Relaxed structures: Mg3SSe2

Films of Mg3SSe2 with (11-20) faces were cut to different thicknesses. Each has the bulk's composition, and bare surfaces. Indices refer to the conventional cell of the ordered crystal (P3m1). On the cubic axes of the simpler crystal in which S and Se aren't told apart, (11-20) is of the type {110}. The in-plane lattice was held at the bulk's, and all atoms relaxed.

The (11-20) surface of Mg3SSe2 (P3m1), 4.2 Å film, relaxed in PBE (VASP):
12
Lattice="10.2162 0 0 0 7.2117 0 0 0 15.0818" pbc="T T F"
Se 5.795 0.892 6.297
Se 2.406 3.468 6.26
S 9.215 5.81 6.54
Mg 3.56 1.488 7.294
Mg 0.13 3.846 7.253
Mg 6.988 6.131 7.298
Mg 0.13 0.24 7.829
Mg 6.988 2.525 7.784
Mg 3.56 5.093 7.788
S 9.215 2.204 8.542
Se 5.795 4.498 8.785
Se 2.406 7.074 8.822

The (11-20) surface of Mg3SSe2 (P3m1), 6.2 Å film, relaxed in PBE (VASP):
18
Lattice="10.2162 0 0 0 7.2117 0 0 0 17.1636" pbc="T T F"
Se 6.011 1.203 6.326
Se 2.486 3.607 6.329
S 9.324 5.93 6.529
Mg 3.549 1.386 6.807
Mg 6.978 6.156 6.823
Mg 0.041 3.764 6.887
Mg 6.798 2.235 8.582
S 9.293 2.275 8.582
Mg 3.257 4.645 8.582
Se 5.866 4.667 8.582
Se 2.453 7.118 8.582
Mg 10.053 7.086 8.582
Mg 0.041 3.764 10.276
Mg 6.978 6.156 10.34
Mg 3.549 1.386 10.357
S 9.324 5.93 10.635
Se 6.011 1.203 10.838
Se 2.486 3.607 10.835

The (11-20) surface of Mg3SSe2 (P3m1), 8.3 Å film, relaxed in PBE (VASP):
24
Lattice="10.2162 0 0 0 7.2117 0 0 0 19.2454" pbc="T T F"
Se 5.997 1.195 6.268
Se 2.494 3.607 6.277
S 9.327 5.933 6.542
Mg 3.575 1.434 6.92
Mg 6.999 6.202 6.92
Mg 0.102 3.815 7.028
Mg 6.837 2.291 8.427
Mg 3.327 4.717 8.423
Mg 10.07 7.138 8.507
Se 2.454 7.144 8.644
S 9.308 2.307 8.652
Se 5.913 4.699 8.656
Se 5.913 1.094 10.59
Se 2.454 3.538 10.602
S 9.308 5.913 10.594
Mg 10.07 3.532 10.738
Mg 3.327 1.111 10.822
Mg 6.837 5.897 10.818
Mg 0.102 0.209 12.218
Mg 6.999 2.596 12.325
Mg 3.575 5.04 12.326
S 9.327 2.327 12.703
Se 2.494 0.001 12.969
Se 5.997 4.801 12.978
